Crystal record: Pd3Ga2 (P-3m1)

Pd3Ga2 was derived from Au3Ga2 (P-3m1) by replacing Au by Pd.

Method
Structure relaxed by r2SCAN in the program VASP. Also run on that structure: RPA@r2SCAN (VASP). Relaxed separately: the machine-learned potential PET-MAD-S 1.6.

Computing times, on virtual CPUs of a shared Intel Xeon server
Method | k-points | One run
r2SCAN (VASP) | 10×10×7 | 4 min on 2 CPUs
RPA@r2SCAN (VASP) | n/a | 88 min on 16 CPUs
PET-MAD-S 1.6 | n/a | under 1 s on 1 CPU
One run is the wall time to compute the 5-atom cell from scratch, at fixed geometry with those k-points, plus any analysis of its bands, orbitals and charges, which differs between methods. The RPA's time for a cell covers about twenty starts of its program, on the primitive cell and several k-meshes, which count as one run.

A machine-learned potential finds that this structure, once disturbed, distorts and gains at least 67 meV per atom. The RPA's numerical error is about 5 meV per atom in a crystal with a clear gap and 15 in one without, or at times three times that, so it doesn't resolve smaller differences. The density of states is a broadened average over interpolated bands, and can be 20% or more from the value at the Fermi level itself.

Structure
The crystal is trigonal (P-3m1). Its primitive cell in fractional coordinates:
a, b, c = 4.196, 4.196, 5.188 Å; α, β, γ = 90°, 90°, 120°
Ga 0.3333 0.6667 0.8112
Ga 0.6667 0.3333 0.1888
Pd 0 0 0
Pd 0.3333 0.6667 0.3275
Pd 0.6667 0.3333 0.6725

Stability
At 0 K, PET-MAD-S 1.6 finds almost no stiffness against one strain.

Properties
Property | Method and value
Formation energy (eV/atom) | r2SCAN gives −0.555, RPA@r2SCAN gives −0.542, PET-MAD-S 1.6 gives −0.551
Volume per atom (Å³) | r2SCAN gives 15.82, PET-MAD-S 1.6 gives 15.74
Density of states at E_F (states/eV per atom) | r2SCAN gives 0.48

It has no band gap in r2SCAN, and the states at the Fermi level are mainly Pd d.